La3Te2S2 (C2/m)

La3Te2S2 was modelled from Sc3Te2S2 (C2/m) by replacing Sc by La.

r2SCAN: meta-GGA DFT (VASP), gave the structure
PBEsol: plane-wave DFT (VASP), relaxed for itself
MACE-MPA-0: machine-learned potential, relaxed for itself

Computing times, on virtual CPUs of a shared Intel Xeon server
Method | k-points | One run
r2SCAN (VASP) | 10×10×5 | 5 min on 12 CPUs
PBEsol (VASP) | 10×10×5 | 4.1 min on 4 CPUs
MS0 (VASP) | 10×10×5 | 12 min on 4 CPUs
MACE-MPA-0 | n/a | under 1 s on 1 CPU
One run is the wall time to compute the 7-atom cell from scratch, at fixed geometry with those k-points, plus any analysis of its bands, orbitals and charges, which differs between methods.

The formation energy's elemental references include the S8 molecule. The density of states is a broadened average over interpolated bands, and can be 20% or more from the value at the Fermi level itself.

data_La3Te2S2
_symmetry_space_group_name_H-M 'C2/m'
_symmetry_Int_Tables_number 12
_cell_length_a 13.95
_cell_length_b 4.281
_cell_length_c 7.919
_cell_angle_alpha 90
_cell_angle_beta 98.75
_cell_angle_gamma 90
loop_
_atom_site_label
_atom_site_fract_x
_atom_site_fract_y
_atom_site_fract_z
S1 0.3682 0 0.0859
La1 0 0 0
La2 0.2343 0 0.7572
Te1 0.1207 0 0.3733

Property | r2SCAN | PBEsol | MACE-MPA-0
Formation energy (eV/atom) | −2.136 | −1.832 | −1.879
Volume per atom (Å³) | 33.39 | 31.83 | 33.34
Bulk modulus (GPa) | n/a | n/a | 37
Density of states at E_F (states/eV per atom) | 0.31 | 0.31 | n/a

It has no band gap in r2SCAN, and the states at the Fermi level are mainly La d.

At 0 K, MACE-MPA-0 finds no imaginary vibration in a supercell of 56 atoms.